Relaxed structures from a DFT study of interstitial C in LiNbO3 (R3c)

They can include metastable forms and reference structures, such as a clean host or a free molecule. Learned potentials proposed many of the starting structures, and made any amorphous part.

A periodic cell (CLi16Nb16O48), relaxed in HSE06:
81
Lattice="-5.1376 -8.8986 0 -10.2753 0 0 -5.1376 -2.9662 -9.2559" pbc="T T T"
Li -12.826 -7.321 -9.185
Nb -17.962 -10.347 -8.571
Nb -15.402 -5.873 -8.569
Nb -12.808 -10.303 -8.517
Nb -10.266 -5.913 -8.508
O -14.473 -10.562 -7.678
O -9.325 -10.563 -7.674
O -17.316 -8.852 -7.668
O -9.253 -7.251 -7.679
O -6.784 -6.144 -7.704
O -14.815 -4.355 -7.66
O -11.817 -2.756 -7.718
O -12.184 -8.839 -7.582
O -14.451 -7.174 -7.607
O -11.903 -6.165 -7.648
O -9.62 -4.412 -7.617
O -6.711 -2.757 -7.623
Li -12.825 -4.451 -7.071
Li -10.2 -8.874 -7.027
Li -7.706 -4.469 -6.97
Li -15.38 -8.838 -6.945
Nb -7.674 -7.392 -6.257
Nb -10.252 -2.878 -6.253
Nb -5.197 -2.861 -6.265
Nb -12.9 -7.337 -6.134
O -13.595 -5.714 -5.49
O -16.081 -10.307 -5.361
O -10.928 -10.219 -5.401
O -13.883 -8.771 -5.4
O -8.714 -8.669 -5.356
O -10.954 -7.236 -5.37
O -8.271 -5.838 -5.399
O -11.324 -4.18 -5.428
O -16.341 -7.605 -5.344
O -6.122 -4.177 -5.319
O -8.663 -3.145 -5.308
O -13.795 -3.047 -5.307
Li -10.107 -5.561 -4.785
Li -5.16 -5.909 -4.677
Li -12.852 -10.35 -4.59
Li -7.735 -10.228 -4.61
C -11.832 -7.194 -4.253
Nb -12.941 -4.289 -4.08
Nb -15.387 -8.904 -3.915
Nb -10.301 -8.739 -3.945
Nb -7.675 -4.45 -3.904
O -11.813 -5.991 -3.501
O -9.371 -4.688 -3.087
O -4.176 -4.67 -3.056
O -6.754 -9.127 -3.042
O -14.766 -7.393 -3.019
O -9.509 -7.375 -2.957
O -6.684 -5.785 -3.05
O -12.197 -2.993 -3.015
O -9.278 -1.32 -3.029
O -4.116 -1.233 -2.983
O -11.867 -9.413 -2.944
O -7.067 -3.035 -2.928
Li -12.866 -7.579 -2.287
Li -7.611 -7.454 -2.347
Li -10.284 -2.953 -2.3
Li -5.118 -2.876 -2.303
Nb -10.185 -5.919 -1.606
Nb -5.123 -5.898 -1.606
Nb -7.679 -1.474 -1.576
Nb -2.635 -1.433 -1.612
O -11.297 -7.222 -0.821
O -10.944 -4.434 -0.8
O -13.492 -8.848 -0.711
O -8.32 -8.816 -0.69
O -6.149 -7.207 -0.703
O -13.764 -6.119 -0.736
O -5.758 -4.413 -0.714
O -8.747 -2.826 -0.711
O -3.601 -2.769 -0.722
O -11.238 -1.685 -0.727
O -8.633 -6.057 -0.642
O -6.096 -1.702 -0.612
Li -15.417 -8.898 -0.083
Li -10.268 -8.869 -0.042
Li -2.563 -4.389 -0.038

A periodic cell (CLi16Nb16O48, charge +3, net moment 1 μB), relaxed in HSE06:
81
Lattice="-5.1376 -8.8986 0 -10.2753 0 0 -5.1376 -2.9662 -9.2559" pbc="T T T"
Nb -17.783 -10.322 -8.654
Nb -15.484 -6.047 -8.621
Nb -12.826 -10.377 -8.511
Nb -10.289 -5.905 -8.546
O -9.329 -10.439 -7.676
O -14.388 -7.228 -7.694
O -9.225 -7.219 -7.701
O -14.639 -4.426 -7.728
O -9.668 -4.386 -7.671
O -14.444 -10.622 -7.62
O -12.194 -8.874 -7.636
O -17.31 -8.831 -7.649
O -11.884 -6.184 -7.629
O -6.714 -6.076 -7.564
O -11.859 -2.768 -7.644
O -6.637 -2.8 -7.607
Li -7.762 -4.409 -7.187
Li -10.288 -8.719 -7.065
Li -15.362 -8.91 -6.931
Li -12.69 -4.529 -6.914
Nb -4.8 -2.963 -6.714
Nb -7.756 -7.508 -6.247
Nb -12.873 -7.418 -6.234
Nb -10.286 -2.964 -6.201
O -8.807 -8.807 -5.361
O -13.936 -8.697 -5.384
O -8.487 -5.998 -5.36
O -11.296 -4.291 -5.357
O -13.767 -3.182 -5.409
O -16.052 -10.352 -5.327
O -11.245 -7.764 -5.328
O -16.424 -7.62 -5.292
O -13.466 -5.903 -5.343
O -8.649 -3.222 -5.295
O -6.061 -3.97 -5.122
O -5.869 -1.801 -5.069
Li -10.462 -5.99 -4.73
Li -13.14 -10.242 -4.643
Li -2.593 -1.512 -4.633
Li -15.344 -6.006 -4.531
C -6.209 -2.871 -4.473
Nb -7.893 -4.715 -4.02
Nb -15.463 -8.869 -3.916
Nb -12.849 -4.436 -3.9
Nb -10.241 -8.824 -3.832
O -6.775 -2.907 -3.326
O -9.22 -1.28 -3.07
O -11.905 -9.095 -3.002
O -6.778 -9.116 -2.995
O -14.809 -7.365 -3.03
O -9.605 -7.352 -2.974
O -11.874 -5.768 -3.032
O -6.743 -5.75 -3.026
O -4.225 -4.664 -3.039
O -12.223 -2.919 -3.031
O -4.141 -1.295 -2.995
O -9.475 -4.67 -2.942
Li -12.875 -7.357 -2.439
Li -10.258 -2.877 -2.385
Li -7.66 -7.432 -2.231
Li -5.002 -2.97 -2.14
Nb -10.23 -5.854 -1.633
Nb -5.138 -5.899 -1.586
Nb -2.572 -1.481 -1.593
Nb -7.74 -1.382 -1.567
O -8.695 -2.802 -0.83
O -8.303 -8.869 -0.675
O -13.534 -8.848 -0.664
O -11.279 -7.278 -0.714
O -6.164 -7.218 -0.73
O -8.676 -6.156 -0.664
O -13.781 -6.145 -0.722
O -5.777 -4.383 -0.723
O -3.581 -2.789 -0.714
O -11.194 -1.71 -0.719
O -6.09 -1.708 -0.73
O -11.001 -4.417 -0.635
Li -15.483 -8.878 -0.437
Li -2.686 -4.439 -0.051
Li -7.701 -4.419 -0.038
Li -5.068 -0.031 -0.009

A periodic cell (CLi16Nb16O48, charge +4), relaxed in DD-RSH-CAM:
81
Lattice="-5.1376 -8.8986 0 -10.2753 0 0 -5.1376 -2.9662 -9.2559" pbc="T T T"
Li -10.187 -3.009 -9.254
Nb -17.836 -10.341 -8.626
Nb -15.472 -6.043 -8.617
Nb -12.814 -10.388 -8.509
Nb -10.286 -5.906 -8.54
O -14.382 -7.212 -7.689
O -9.21 -7.184 -7.679
O -14.661 -4.427 -7.715
O -9.693 -4.382 -7.672
O -14.426 -10.646 -7.622
O -9.312 -10.447 -7.639
O -12.217 -8.877 -7.648
O -17.318 -8.83 -7.645
O -11.864 -6.204 -7.621
O -6.698 -6.089 -7.575
O -6.624 -2.783 -7.611
O -11.868 -2.734 -7.641
Li -7.765 -4.413 -7.212
Li -10.303 -8.692 -7.079
Li -15.327 -8.938 -6.937
Li -12.677 -4.55 -6.908
Nb -4.806 -2.982 -6.697
Nb -7.71 -7.555 -6.279
Nb -12.878 -7.433 -6.242
Nb -10.273 -2.961 -6.195
O -13.939 -8.689 -5.376
O -8.779 -8.742 -5.363
O -11.301 -4.269 -5.36
O -13.784 -3.208 -5.406
O -16.025 -10.351 -5.323
O -11.25 -7.806 -5.338
O -16.424 -7.628 -5.297
O -8.419 -5.952 -5.33
O -13.419 -5.923 -5.334
O -8.668 -3.244 -5.278
O -6.096 -3.971 -5.142
O -5.856 -1.829 -5.047
Li -10.538 -6.018 -4.797
Li -13.143 -10.232 -4.623
Li -12.853 -1.518 -4.612
Li -15.315 -6.016 -4.534
C -6.234 -2.893 -4.492
Nb -7.967 -4.753 -4.004
Nb -15.455 -8.875 -3.908
Nb -12.842 -4.429 -3.901
Nb -10.262 -8.818 -3.823
O -6.83 -2.952 -3.378
O -9.207 -1.252 -3.05
O -11.892 -9.106 -2.981
O -6.759 -9.135 -2.994
O -14.837 -7.359 -3.033
O -9.636 -7.332 -2.983
O -11.831 -5.735 -3.032
O -6.773 -5.717 -3.034
O -4.207 -4.689 -3.046
O -12.25 -2.917 -3.034
O -4.131 -1.257 -3.005
O -9.406 -4.621 -2.924
Li -12.897 -7.332 -2.477
Li -10.275 -2.845 -2.373
Li -7.659 -7.454 -2.229
Li -4.996 -2.971 -2.141
Nb -10.273 -5.914 -1.581
Nb -5.135 -5.897 -1.584
Nb -2.576 -1.479 -1.594
Nb -7.747 -1.369 -1.538
O -8.701 -2.77 -0.809
O -8.282 -8.865 -0.68
O -11.292 -7.26 -0.704
O -6.178 -7.196 -0.738
O -13.796 -6.152 -0.717
O -8.713 -6.164 -0.669
O -5.751 -4.384 -0.724
O -3.596 -2.766 -0.719
O -11.209 -1.734 -0.725
O -6.109 -1.718 -0.728
O -13.529 -8.835 -0.637
O -10.958 -4.429 -0.647
Li -15.509 -8.883 -0.464
Li -2.697 -4.423 -0.089
Li -7.692 -4.417 -0.038

A periodic cell (CLi16Nb16O48, charge +3, net moment 1 μB), relaxed in DD-RSH-CAM:
81
Lattice="-5.1376 -8.8986 0 -10.2753 0 0 -5.1376 -2.9662 -9.2559" pbc="T T T"
Nb -7.711 -4.441 -9.146
Nb -17.981 -10.385 -8.623
Nb -12.902 -10.27 -8.551
Nb -10.333 -6.044 -8.559
Nb -15.282 -5.93 -8.524
O -6.843 -5.946 -7.759
O -9.396 -4.445 -7.777
O -6.852 -2.979 -7.776
O -9.317 -10.674 -7.696
O -17.419 -8.863 -7.681
O -11.804 -2.739 -7.688
O -14.471 -10.555 -7.638
O -12.146 -8.905 -7.589
O -14.415 -7.282 -7.569
O -9.318 -7.247 -7.621
O -11.921 -6.099 -7.628
O -14.74 -4.463 -7.599
Li -10.199 -8.978 -7.031
Li -15.51 -8.938 -7.04
Li -12.793 -4.359 -7.011
Li -7.709 -4.456 -6.502
Nb -12.81 -7.404 -6.323
Nb -10.227 -2.971 -6.257
Nb -7.727 -7.375 -6.248
Nb -5.167 -2.997 -6.247
Li -17.972 -10.384 -5.744
O -16.018 -10.354 -5.417
O -10.882 -10.361 -5.409
O -8.73 -8.707 -5.43
O -16.394 -7.663 -5.394
O -11.283 -4.235 -5.424
O -13.804 -3.181 -5.412
O -11.203 -7.611 -5.274
O -8.319 -5.887 -5.317
O -6.168 -4.26 -5.32
O -8.647 -3.211 -5.314
O -13.835 -8.751 -5.202
O -13.526 -5.868 -5.228
Li -5.232 -5.987 -4.643
Li -10.275 -5.803 -4.641
Li -7.605 -1.542 -4.628
Nb -15.255 -8.946 -4.057
Nb -12.972 -4.556 -4.052
Nb -10.301 -8.767 -4.04
Nb -7.708 -4.449 -3.837
O -7.003 -9.331 -3.199
O -12.328 -2.627 -3.196
C -2.587 -1.474 -3.202
O -3.863 -1.368 -3.205
O -11.789 -9.232 -3.046
O -14.942 -7.414 -3.024
O -9.652 -7.418 -3.01
O -6.716 -5.746 -2.988
O -11.805 -5.595 -3.029
O -9.336 -4.682 -2.993
O -4.189 -4.636 -2.986
O -7.096 -2.929 -2.992
O -9.313 -1.294 -2.97
Li -7.756 -7.642 -2.285
Li -12.839 -7.418 -2.288
Li -4.911 -2.918 -2.275
Li -10.469 -2.772 -2.267
Nb -5.177 -5.982 -1.622
Nb -10.299 -5.859 -1.61
Nb -7.658 -1.507 -1.604
O -13.418 -8.86 -0.775
O -11.314 -7.19 -0.777
O -13.813 -6.202 -0.757
O -6.176 -7.233 -0.697
O -8.664 -6.144 -0.667
O -10.886 -4.398 -0.668
O -5.757 -4.423 -0.678
O -8.696 -2.787 -0.653
O -6.065 -1.72 -0.699
O -8.387 -8.85 -0.632
O -3.551 -2.851 -0.613
O -11.15 -1.675 -0.586
Li -7.691 -4.452 -0.214
Li -15.335 -8.845 -0.139
Li -10.352 -8.842 -0.123
Li -12.848 -4.547 -0.111

A periodic cell (CLi16Nb16O48, charge +2), relaxed in DD-RSH-CAM:
81
Lattice="-5.1376 -8.8986 0 -10.2753 0 0 -5.1376 -2.9662 -9.2559" pbc="T T T"
Nb -17.982 -10.381 -8.609
Nb -12.89 -10.308 -8.529
Nb -10.319 -6.01 -8.527
Nb -15.326 -5.929 -8.526
O -6.839 -6.001 -7.854
O -9.48 -4.43 -7.851
O -6.806 -2.932 -7.864
O -9.339 -10.663 -7.74
O -17.405 -8.835 -7.736
O -11.794 -2.759 -7.735
O -14.469 -10.533 -7.621
O -12.209 -8.855 -7.591
O -9.34 -7.266 -7.617
O -14.405 -7.25 -7.589
O -11.92 -6.15 -7.589
O -14.727 -4.458 -7.616
Li -10.248 -8.955 -6.969
Li -15.472 -8.9 -6.972
Li -12.811 -4.399 -6.968
Li -7.707 -4.453 -6.71
Nb -7.73 -7.399 -6.282
Nb -10.25 -2.957 -6.284
Nb -5.142 -2.992 -6.28
Nb -12.846 -7.416 -6.201
O -16.022 -10.355 -5.418
O -10.862 -10.366 -5.412
O -8.713 -8.702 -5.42
O -16.396 -7.667 -5.401
O -8.312 -5.885 -5.386
O -6.168 -4.259 -5.388
O -11.288 -4.217 -5.404
O -13.804 -3.193 -5.414
O -8.648 -3.214 -5.381
O -13.868 -8.697 -5.277
O -11.229 -7.668 -5.274
O -13.437 -5.892 -5.276
Li -17.982 -10.382 -5.076
Li -5.188 -5.965 -4.643
Li -10.277 -5.87 -4.647
Li -7.652 -1.507 -4.644
Nb -15.397 -8.95 -3.963
Nb -10.235 -8.859 -3.959
Nb -12.895 -4.434 -3.958
Nb -7.705 -4.448 -3.912
O -6.898 -9.348 -3.139
O -6.69 -5.735 -3.051
O -9.327 -4.697 -3.053
O -12.348 -2.701 -3.135
O -3.867 -1.303 -3.14
O -11.788 -9.221 -3.046
O -14.929 -7.43 -3.045
O -9.648 -7.397 -3.043
O -11.816 -5.603 -3.041
O -4.186 -4.661 -3.047
O -7.103 -2.929 -3.048
O -9.286 -1.296 -3.043
C -2.567 -1.482 -2.66
Li -7.742 -7.568 -2.263
Li -12.844 -7.418 -2.291
Li -10.387 -2.852 -2.261
Li -4.989 -2.927 -2.262
Nb -10.256 -5.873 -1.61
Nb -5.201 -5.944 -1.611
Nb -7.669 -1.53 -1.609
O -13.407 -8.872 -0.783
O -11.307 -7.176 -0.783
O -13.829 -6.204 -0.776
O -8.482 -8.734 -0.666
O -6.196 -7.225 -0.74
O -8.651 -6.112 -0.681
O -10.867 -4.378 -0.732
O -5.797 -4.434 -0.687
O -3.613 -2.974 -0.66
O -8.679 -2.806 -0.687
O -6.066 -1.752 -0.73
O -11.032 -1.644 -0.661
Nb -2.571 -1.482 -0.356
Li -10.386 -8.857 -0.094
Li -15.325 -8.824 -0.094
Li -12.825 -4.563 -0.088
Li -7.709 -4.451 -0.054

A periodic cell (CLi16Nb16O48, charge +1, net moment 1 μB), relaxed in DD-RSH-CAM:
81
Lattice="-5.1376 -8.8986 0 -10.2753 0 0 -5.1376 -2.9662 -9.2559" pbc="T T T"
Li -12.78 -7.315 -9.212
Nb -17.957 -10.341 -8.554
Nb -12.821 -10.306 -8.505
Nb -15.443 -5.867 -8.547
Nb -10.236 -5.917 -8.529
O -14.454 -10.6 -7.685
O -9.326 -10.573 -7.699
O -17.356 -8.836 -7.655
O -14.488 -7.177 -7.651
O -6.789 -6.135 -7.683
O -14.838 -4.34 -7.697
O -11.821 -2.743 -7.706
O -12.215 -8.846 -7.569
O -9.278 -7.23 -7.635
O -11.867 -6.169 -7.644
O -9.65 -4.402 -7.648
O -6.705 -2.748 -7.617
Li -12.857 -4.465 -7.094
Li -10.219 -8.893 -7.006
Li -15.397 -8.881 -6.905
Li -7.752 -4.46 -6.947
Nb -12.97 -7.284 -6.259
Nb -5.237 -2.858 -6.294
Nb -7.69 -7.392 -6.233
Nb -10.291 -2.925 -6.244
O -13.732 -5.596 -5.536
O -16.061 -10.336 -5.366
O -10.883 -10.233 -5.392
O -8.261 -5.832 -5.383
O -11.338 -4.219 -5.403
O -13.975 -8.731 -5.338
O -8.712 -8.676 -5.309
O -16.397 -7.61 -5.315
O -6.146 -4.151 -5.32
O -8.699 -3.184 -5.316
O -13.805 -2.956 -5.331
O -10.944 -7.356 -5.081
Li -10.064 -5.584 -4.77
Li -17.883 -10.232 -4.662
Li -5.187 -5.902 -4.685
Li -12.859 -10.291 -4.633
C -12.006 -6.86 -4.524
Nb -13.076 -4.232 -4.163
Nb -15.338 -8.896 -3.935
Nb -7.67 -4.421 -3.918
Nb -10.127 -8.947 -3.805
O -11.935 -6.082 -3.521
O -6.755 -9.209 -3.061
O -11.822 -9.117 -3.061
O -9.362 -4.755 -3.09
O -14.822 -7.379 -2.995
O -6.69 -5.714 -3.038
O -4.205 -4.659 -3.049
O -12.209 -3.05 -3.028
O -7.093 -2.929 -3.004
O -4.085 -1.401 -2.99
O -9.225 -1.284 -3.014
O -9.529 -7.484 -2.848
Li -10.31 -3.015 -2.378
Li -7.566 -7.508 -2.342
Li -12.925 -7.519 -2.198
Li -5.13 -2.983 -2.212
Nb -10.129 -5.93 -1.563
Nb -5.127 -5.912 -1.601
Nb -7.69 -1.491 -1.587
Nb -2.525 -1.48 -1.591
O -11.283 -7.157 -0.775
O -10.864 -4.417 -0.796
O -8.254 -8.872 -0.704
O -13.422 -8.834 -0.746
O -6.155 -7.188 -0.7
O -13.771 -6.141 -0.745
O -5.733 -4.395 -0.721
O -8.673 -2.755 -0.677
O -3.547 -2.773 -0.695
O -11.164 -1.719 -0.748
O -6.063 -1.71 -0.711
O -8.595 -6.067 -0.618
Li -15.351 -8.883 -0.075
Li -12.807 -4.428 -0.064
Li -10.238 -8.897 -0.014

A periodic cell (CLi16Nb16O48), relaxed in DD-RSH-CAM:
81
Lattice="-5.1376 -8.8986 0 -10.2753 0 0 -5.1376 -2.9662 -9.2559" pbc="T T T"
Li -12.831 -7.31 -9.181
Nb -17.961 -10.344 -8.572
Nb -15.399 -5.87 -8.565
Nb -12.803 -10.3 -8.513
Nb -10.263 -5.914 -8.508
O -14.451 -10.58 -7.676
O -9.307 -10.581 -7.668
O -17.343 -8.852 -7.669
O -9.249 -7.237 -7.672
O -6.773 -6.161 -7.7
O -14.833 -4.358 -7.664
O -11.804 -2.736 -7.721
O -12.195 -8.845 -7.583
O -14.44 -7.163 -7.613
O -11.888 -6.179 -7.646
O -9.638 -4.412 -7.624
O -6.697 -2.739 -7.623
Li -12.821 -4.456 -7.073
Li -10.188 -8.881 -7.039
Li -7.713 -4.475 -6.975
Li -15.379 -8.831 -6.945
Nb -7.678 -7.389 -6.254
Nb -10.254 -2.879 -6.253
Nb -5.205 -2.858 -6.264
Nb -12.9 -7.333 -6.132
O -13.578 -5.721 -5.497
O -16.059 -10.306 -5.362
O -10.906 -10.218 -5.401
O -13.895 -8.753 -5.403
O -8.263 -5.838 -5.398
O -11.327 -4.164 -5.433
O -8.723 -8.649 -5.35
O -16.356 -7.616 -5.343
O -10.967 -7.235 -5.349
O -6.135 -4.16 -5.32
O -8.681 -3.169 -5.306
O -13.812 -3.065 -5.311
Li -10.114 -5.549 -4.79
Li -5.157 -5.911 -4.681
Li -12.858 -10.348 -4.586
Li -7.744 -10.219 -4.612
C -11.829 -7.169 -4.255
Nb -12.947 -4.284 -4.084
Nb -15.389 -8.905 -3.916
Nb -10.301 -8.732 -3.934
Nb -7.676 -4.452 -3.904
O -11.81 -5.982 -3.521
O -6.674 -5.765 -3.053
O -9.36 -4.715 -3.087
O -4.159 -4.697 -3.058
O -6.746 -9.145 -3.044
O -14.794 -7.399 -3.017
O -12.219 -3.001 -3.017
O -9.268 -1.299 -3.031
O -4.108 -1.224 -2.978
O -11.849 -9.431 -2.935
O -9.523 -7.383 -2.944
O -7.101 -3.038 -2.929
Li -7.61 -7.459 -2.36
Li -12.877 -7.577 -2.291
Li -10.289 -2.951 -2.295
Li -5.124 -2.867 -2.3
Nb -10.174 -5.92 -1.597
Nb -5.124 -5.902 -1.606
Nb -7.675 -1.472 -1.578
Nb -2.639 -1.429 -1.61
O -11.299 -7.196 -0.815
O -10.917 -4.439 -0.803
O -13.467 -8.844 -0.721
O -8.302 -8.823 -0.686
O -6.157 -7.193 -0.709
O -13.779 -6.141 -0.735
O -5.738 -4.418 -0.716
O -8.755 -2.801 -0.705
O -3.608 -2.752 -0.717
O -11.249 -1.709 -0.73
O -8.638 -6.073 -0.635
O -6.109 -1.725 -0.608
Li -15.41 -8.906 -0.092
Li -10.269 -8.871 -0.038
Li -2.556 -4.387 -0.041

A periodic cell (CLi16Nb16O48, charge +3, net moment 1 μB), relaxed in DD-RSH-CAM:
81
Lattice="-5.1376 -8.8986 0 -10.2753 0 0 -5.1376 -2.9662 -9.2559" pbc="T T T"
Nb -17.782 -10.317 -8.651
Nb -15.484 -6.045 -8.614
Nb -12.825 -10.379 -8.512
Nb -10.288 -5.907 -8.546
O -9.313 -10.463 -7.659
O -17.331 -8.83 -7.654
O -14.38 -7.207 -7.693
O -9.223 -7.209 -7.702
O -14.664 -4.425 -7.718
O -9.684 -4.392 -7.676
O -14.425 -10.636 -7.622
O -12.212 -8.877 -7.64
O -11.868 -6.197 -7.626
O -6.702 -6.081 -7.568
O -6.634 -2.781 -7.606
O -11.847 -2.742 -7.648
Li -7.768 -4.409 -7.217
Li -10.291 -8.716 -7.084
Li -15.362 -8.911 -6.927
Li -12.682 -4.535 -6.914
Nb -4.809 -2.97 -6.708
Nb -7.766 -7.51 -6.234
Nb -12.869 -7.421 -6.235
Nb -10.284 -2.967 -6.207
O -8.806 -8.795 -5.363
O -13.94 -8.681 -5.386
O -8.49 -6.02 -5.356
O -11.306 -4.27 -5.361
O -13.782 -3.199 -5.414
O -16.025 -10.358 -5.324
O -11.253 -7.774 -5.324
O -16.438 -7.645 -5.292
O -13.44 -5.914 -5.343
O -8.666 -3.241 -5.301
O -6.073 -3.945 -5.124
O -5.861 -1.794 -5.059
Li -10.463 -5.977 -4.737
Li -13.166 -10.238 -4.647
Li -12.868 -1.522 -4.637
Li -15.32 -6.032 -4.514
C -6.211 -2.854 -4.479
Nb -7.872 -4.717 -4.02
Nb -15.463 -8.872 -3.92
Nb -12.85 -4.442 -3.903
Nb -10.25 -8.821 -3.822
O -6.775 -2.888 -3.349
O -9.208 -1.259 -3.068
O -11.892 -9.098 -2.992
O -6.757 -9.135 -2.989
O -14.825 -7.374 -3.031
O -9.628 -7.358 -2.962
O -11.874 -5.751 -3.029
O -6.732 -5.74 -3.021
O -4.214 -4.684 -3.042
O -12.25 -2.925 -3.034
O -4.134 -1.274 -2.995
O -9.478 -4.699 -2.937
Li -12.875 -7.343 -2.441
Li -10.249 -2.88 -2.394
Li -7.651 -7.438 -2.226
Li -4.997 -2.97 -2.136
Nb -5.139 -5.902 -1.587
Nb -10.224 -5.848 -1.631
Nb -2.572 -1.483 -1.595
Nb -7.739 -1.37 -1.557
O -8.701 -2.777 -0.831
O -13.525 -8.85 -0.653
O -8.281 -8.873 -0.676
O -11.299 -7.251 -0.715
O -6.166 -7.206 -0.729
O -13.799 -6.156 -0.717
O -8.69 -6.164 -0.664
O -5.754 -4.388 -0.722
O -3.59 -2.772 -0.717
O -11.21 -1.724 -0.718
O -6.105 -1.723 -0.728
O -10.974 -4.419 -0.626
Li -15.487 -8.881 -0.458
Li -2.693 -4.438 -0.058
Li -7.696 -4.409 -0.04
Li -5.062 -0.029 -0.012

A periodic cell (CLi16Nb16O48, charge +4), relaxed in HSE06:
81
Lattice="-5.1376 -8.8986 0 -10.2753 0 0 -5.1376 -2.9662 -9.2559" pbc="T T T"
Li -15.332 -3.01 -9.253
Nb -12.701 -10.346 -8.629
Nb -10.334 -6.04 -8.619
Nb -17.953 -10.389 -8.511
Nb -15.424 -5.905 -8.542
O -12.156 -8.83 -7.651
O -14.349 -7.202 -7.685
O -9.254 -7.234 -7.692
O -14.816 -4.379 -7.669
O -9.503 -4.427 -7.71
O -9.306 -10.63 -7.625
O -14.466 -10.426 -7.644
O -17.341 -8.877 -7.649
O -6.74 -6.191 -7.626
O -11.844 -6.075 -7.568
O -11.765 -2.803 -7.606
O -6.743 -2.757 -7.642
Li -12.901 -4.413 -7.183
Li -15.441 -8.698 -7.067
Li -10.196 -8.935 -6.94
Li -7.545 -4.543 -6.908
Nb -9.94 -2.973 -6.698
Nb -12.845 -7.552 -6.282
Nb -7.743 -7.429 -6.243
Nb -5.137 -2.957 -6.195
O -13.909 -8.763 -5.367
O -8.801 -8.702 -5.38
O -6.155 -4.282 -5.359
O -8.632 -3.189 -5.406
O -10.917 -10.344 -5.333
O -16.379 -7.794 -5.34
O -11.276 -7.602 -5.298
O -13.583 -5.945 -5.338
O -8.307 -5.913 -5.338
O -13.786 -3.224 -5.279
O -11.221 -3.991 -5.139
O -10.994 -1.818 -5.05
Li -5.39 -6.019 -4.787
Li -7.989 -10.234 -4.624
Li -7.716 -1.513 -4.609
Li -10.192 -5.997 -4.543
C -11.361 -2.899 -4.487
Nb -13.118 -4.749 -4.001
Nb -10.319 -8.876 -3.909
Nb -7.7 -4.429 -3.899
Nb -15.39 -8.818 -3.827
O -11.959 -2.95 -3.354
O -4.081 -1.272 -3.051
O -11.914 -9.116 -3.001
O -6.764 -9.1 -2.996
O -9.682 -7.359 -3.03
O -14.745 -7.323 -2.992
O -6.695 -5.757 -3.034
O -11.915 -5.734 -3.041
O -9.356 -4.668 -3.045
O -7.087 -2.915 -3.032
O -9.275 -1.283 -3.007
O -4.286 -4.599 -2.925
Li -7.754 -7.346 -2.467
Li -5.142 -2.846 -2.365
Li -12.8 -7.448 -2.231
Li -10.138 -2.971 -2.145
Nb -10.275 -5.899 -1.585
Nb -5.141 -5.917 -1.579
Nb -7.712 -1.477 -1.593
Nb -2.607 -1.38 -1.547
O -3.557 -2.795 -0.809
O -13.441 -8.862 -0.681
O -6.143 -7.29 -0.711
O -11.313 -7.21 -0.736
O -13.839 -6.147 -0.669
O -8.643 -6.145 -0.719
O -10.909 -4.383 -0.726
O -8.723 -2.782 -0.719
O -11.23 -1.706 -0.734
O -6.059 -1.721 -0.72
O -8.402 -8.839 -0.641
O -5.845 -4.43 -0.649
Li -10.367 -8.882 -0.437
Li -7.829 -4.428 -0.082
Li -12.83 -4.422 -0.035

A periodic cell (CLi16Nb16O48, charge +3, atomic moments summing to 0.9 μB), relaxed in r2SCAN:
81
Lattice="-5.1376 -8.8986 0 -10.2753 0 0 -5.1376 -2.9662 -9.2559" pbc="T T T"
Nb -7.723 -4.446 -9.198
Nb -17.982 -10.378 -8.634
Nb -12.861 -10.256 -8.563
Nb -10.366 -6.041 -8.583
Nb -15.295 -5.964 -8.541
O -6.887 -5.935 -7.756
O -9.382 -4.416 -7.761
O -6.839 -3.006 -7.757
O -9.367 -10.626 -7.698
O -14.499 -10.531 -7.656
O -17.351 -8.84 -7.683
O -11.818 -2.805 -7.696
O -12.099 -8.844 -7.574
O -14.442 -7.359 -7.588
O -9.317 -7.295 -7.646
O -11.987 -6.066 -7.597
O -14.705 -4.441 -7.629
Li -10.197 -8.961 -6.991
Li -15.493 -8.944 -7
Li -12.814 -4.359 -6.984
Li -7.71 -4.453 -6.532
Nb -12.824 -7.394 -6.28
Nb -7.719 -7.36 -6.264
Nb -10.212 -2.996 -6.29
Nb -5.189 -2.997 -6.265
Li -17.968 -10.388 -5.715
O -16.06 -10.342 -5.424
O -10.923 -10.333 -5.386
O -8.7 -8.761 -5.419
O -16.339 -7.634 -5.378
O -11.287 -4.288 -5.397
O -13.767 -3.153 -5.41
O -11.14 -7.547 -5.287
O -13.591 -5.89 -5.271
O -8.388 -5.863 -5.321
O -6.152 -4.334 -5.322
O -8.592 -3.159 -5.316
O -13.759 -8.774 -5.208
Li -5.234 -5.996 -4.608
Li -10.278 -5.808 -4.614
Li -7.599 -1.536 -4.603
Nb -15.282 -8.974 -4.055
Nb -10.275 -8.762 -4.024
Nb -12.957 -4.522 -4.044
Nb -7.708 -4.444 -3.837
O -7.003 -9.306 -3.156
O -12.279 -2.643 -3.161
C -2.576 -1.483 -3.165
O -3.875 -1.406 -3.173
O -11.842 -9.156 -3.038
O -14.874 -7.412 -3.015
O -9.564 -7.371 -3
O -6.76 -5.843 -3.002
O -11.842 -5.689 -3.039
O -9.407 -4.599 -3.012
O -4.257 -4.612 -3.002
O -6.982 -2.915 -3.002
O -9.304 -1.389 -2.998
Li -7.718 -7.622 -2.264
Li -12.853 -7.418 -2.304
Li -4.948 -2.906 -2.27
Li -10.458 -2.818 -2.264
Nb -5.16 -5.972 -1.654
Nb -10.294 -5.873 -1.62
Nb -7.667 -1.5 -1.618
O -13.5 -8.847 -0.785
O -11.289 -7.267 -0.789
O -13.756 -6.146 -0.768
O -8.43 -8.817 -0.687
O -6.161 -7.293 -0.684
O -8.616 -6.08 -0.667
O -10.972 -4.378 -0.689
O -5.848 -4.407 -0.685
O -8.681 -2.858 -0.674
O -3.562 -2.901 -0.685
O -6.018 -1.665 -0.694
O -11.127 -1.646 -0.661
Li -15.348 -8.852 -0.107
Li -10.342 -8.844 -0.086
Li -12.862 -4.535 -0.081
Li -7.701 -4.443 -0.139
